Computed properties of WNb2C3 (P-3m1)

WNb2C3 was derived from TaNb2N3 (P-3m1; itself made from NbN by substitution) by replacing Ta by W, then replacing N by C.

How was it computed?
Structure relaxed by PBE in the program GPAW. Relaxed separately: the machine-learned potential PET-MAD-S 1.6.

Computing times, on virtual CPUs of a shared server
Method | k-points | One run
PBE (GPAW) | 15×15×5 | 2.3 min on 4 CPUs
r2SCAN (VASP) | 15×15×5 | not given
PET-MAD-S 1.6 | n/a | under 1 s on 1 CPU
One run is the wall time to compute the 6-atom cell from scratch, at fixed geometry with those k-points, plus any analysis of its bands, orbitals and charges, which differs between methods.

A machine-learned potential finds that this structure, once disturbed, distorts and gains at least 5 meV per atom. The density of states is a broadened average over interpolated bands, and can be 20% or more from the value at the Fermi level itself. The formation energy's elemental references include diamond-cubic C.

Where are the atoms?
The crystal is trigonal (P-3m1). Its primitive cell in extended XYZ format, in Å:
6
Lattice="3.1415 0 0 -1.5707 2.7206 0 0 0 7.6863" pbc="T T T"
C 1.571 0.907 5.075
C 0 1.814 2.612
C 0 0 0
Nb 1.571 0.907 1.293
Nb 0 1.814 6.393
W 0 0 3.843

What does the calculation predict?
Property | PBE | PET-MAD-S 1.6
Formation energy (eV/atom) | −0.372 | −0.397
Volume per atom (Å³) | 10.95 | 11.00
Bulk modulus (GPa) | n/a | 288
Density of states at E_F (states/eV per atom) | 0.41 | n/a

It has no band gap in PBE, and the states at the Fermi level are mainly Nb d and W d.

What is known of its stability?
At 0 K, PET-MAD-S 1.6 finds it unstable, with imaginary vibration in a supercell of 24 atoms (down to 140i cm⁻¹).